Crystal record: Al3Mo13 (Amm2)

This crystal was built from Ti3Mo13 (Amm2) by replacing Ti by Al.

How was it computed?
Our DFT code relaxed the cell in r2SCAN, with our DFT code's soft PAW datasets, plane waves to 500 eV, Gaussian smearing of 0.1 eV. A copy was also relaxed with the hybrid HSE06 (our DFT code) and the machine-learned potential MACE-MPA-0.

Computing times, on virtual CPUs of a shared AMD EPYC server
Method | k-points | One run
r2SCAN (our DFT code) | 5×5×5 | 1.8 min on 1 CPU
r2SCAN (VASP) | 5×5×5 | not given
r2SCAN (our DFT code, second run) | 5×5×5 | 79 s on 1 CPU
HSE06 (our DFT code) | 5×5×5 | 70 s on 8 CPUs
MACE-MPA-0 | n/a | under 1 s on 1 CPU
One run is the wall time to compute the 16-atom cell from scratch, at fixed geometry with those k-points, plus any analysis of its bands, orbitals and charges, which differs between methods.

HSE06 tends to make a metal's bands too wide and its moments too large, so a GGA is often nearer to measurement. The density of states is a broadened average over interpolated bands, and can be 20% or more from the value at the Fermi level itself.

Where are the atoms?
The crystal is orthorhombic (Amm2). Its primitive cell in extended XYZ format, in Å:
16
Lattice="6.3201 0 0 0 4.4307 4.4201 0 -4.4307 4.4201" pbc="T T T"
Al 0 0 8.827
Al 1.572 0 6.575
Al 4.748 0 6.575
Mo 0 0 4.38
Mo 3.16 0 8.84
Mo 3.16 0 4.342
Mo 1.595 0 2.191
Mo 4.725 0 2.191
Mo 0 -2.162 2.167
Mo 0 2.162 2.167
Mo 3.16 2.22 6.591
Mo 3.16 -2.22 6.591
Mo 1.592 -2.196 4.403
Mo 4.728 2.196 4.403
Mo 4.728 -2.196 4.403
Mo 1.592 2.196 4.403

What is known of its stability?
At 0 K, MACE-MPA-0 finds no imaginary vibration at the zone centre.

What does the calculation predict?
Formation energy (eV/atom): r2SCAN gives −0.057, HSE06 gives −0.045, MACE-MPA-0 gives −0.063
Volume per atom (Å³): r2SCAN gives 15.47, HSE06 gives 15.27, MACE-MPA-0 gives 15.57
Bulk modulus (GPa): MACE-MPA-0 gives 257
Density of states within 0.4 eV of E_F (states/eV per atom): r2SCAN gives 0.63, HSE06 gives 0.49

It has no band gap in r2SCAN, and the states at the Fermi level are mainly Mo d. It has none in HSE06 either.